Relaxed structures: Ni3Zn2O8

One point defect at a time was put into Ni3Zn2O8: Zn vacancy (6-fold site); Zn vacancy (4-fold site); Zn interstitial. The perfect cell has 26 atoms. Its lattice was held, and the atoms relaxed.

A neutral Zn vacancy (6-fold site) in Ni3Zn2O8 (P63mc), 26-atom cell, spin-polarized, relaxed in r2SCAN (VASP):
{"group": "P3m1", "cell": {"a": 5.676, "c": 9.068}, "sites": [["Ni", "3d", 0.002, 0.501, 0.2458], ["Ni", "3d", 0.1691, 0.3382, 0.7493], ["O", "1a", 0, 0, 0.6427], ["O", "1b", "1/3", "2/3", 0.3482], ["O", "1b", "1/3", "2/3", 0.8539], ["O", "1c", "2/3", "1/3", 0.1397], ["O", "3d", 0.0356, 0.5178, 0.642], ["O", "3d", 0.1797, 0.3593, 0.1376], ["O", "3d", 0.2959, 0.1479, 0.8644], ["O", "3d", 0.366, 0.183, 0.3555], ["Zn", "1a", 0, 0, 0.0397], ["Zn", "1a", 0, 0, 0.423], ["Zn", "1c", "2/3", "1/3", 0.9196]]}

A neutral Zn vacancy (6-fold site) in Ni3Zn2O8 (P63mc), 26-atom cell, spin-polarized, relaxed in PBE (VASP):
{"group": "P3m1", "cell": {"a": 5.768, "c": 9.147}, "sites": [["Ni", "3d", 0.0018, 0.5009, 0.2452], ["Ni", "3d", 0.1695, 0.339, 0.7497], ["O", "1a", 0, 0, 0.6429], ["O", "1b", "1/3", "2/3", 0.3469], ["O", "1b", "1/3", "2/3", 0.8538], ["O", "1c", "2/3", "1/3", 0.1394], ["O", "3d", 0.0352, 0.5176, 0.6448], ["O", "3d", 0.18, 0.3601, 0.1381], ["O", "3d", 0.2944, 0.1472, 0.8654], ["O", "3d", 0.3672, 0.1836, 0.3549], ["Zn", "1a", 0, 0, 0.0391], ["Zn", "1a", 0, 0, 0.4205], ["Zn", "1c", "2/3", "1/3", 0.9135]]}

A neutral Zn interstitial in Ni3Zn2O8 (P63mc), 26-atom cell, spin-polarized, relaxed in r2SCAN (VASP):
27
Lattice="5.6758 0 0 -2.8379 4.9154 0 0 0 9.0679" pbc="T T T"
Zn 2.915 1.683 0.383
O 1.377 0.795 1.154
O 4.432 0.804 1.189
O -0.027 3.261 1.161
O 2.912 3.436 1.189
Ni 0.063 1.679 2.118
Ni -1.352 4.131 2.118
Ni 1.475 4.129 2.124
O 0.154 0.089 3.007
O -1.205 2.582 3.229
O 1.319 2.58 3.236
O 0.056 4.768 3.236
Zn 2.893 1.67 3.773
Zn 0.094 0.054 4.779
Zn 0.032 3.296 4.768
O 2.952 1.704 5.785
O 1.518 4.153 5.847
O 0.026 1.604 5.916
O -1.436 4.136 5.916
Ni 1.456 0.84 6.917
Ni 4.266 0.838 6.859
Ni 2.858 3.276 6.859
O 2.717 4.846 7.843
O 2.879 0.216 7.894
O 1.627 2.385 7.894
O 4.114 2.375 7.878
Zn 0.033 3.296 8.289

A neutral Zn interstitial in Ni3Zn2O8 (P63mc), 26-atom cell, spin-polarized, relaxed in PBE (VASP):
27
Lattice="5.7675 0 0 -2.8838 4.9948 0 0 0 9.1473" pbc="T T T"
Zn 2.936 1.695 0.396
O 1.384 0.799 1.19
O 4.488 0.803 1.198
O 0.053 3.361 1.187
O 2.939 3.485 1.198
Ni 0.054 1.705 2.141
Ni -1.38 4.19 2.141
Ni 1.489 4.189 2.143
O 0.056 0.032 3.01
O -1.224 2.623 3.267
O 1.333 2.621 3.271
O 0.053 4.839 3.271
Zn 2.941 1.698 3.782
Zn 0.056 0.032 4.814
Zn 0.039 3.352 4.811
O 0.039 1.625 5.946
O 2.959 1.708 5.865
O -1.457 4.217 5.946
O 1.539 4.218 5.924
Ni 1.495 0.863 6.949
Ni 4.35 0.862 6.93
Ni 2.921 3.337 6.93
O 2.869 4.986 7.873
O 2.929 0.228 7.964
O 1.662 2.422 7.964
O 4.193 2.421 7.965
Zn 0.045 3.356 8.349
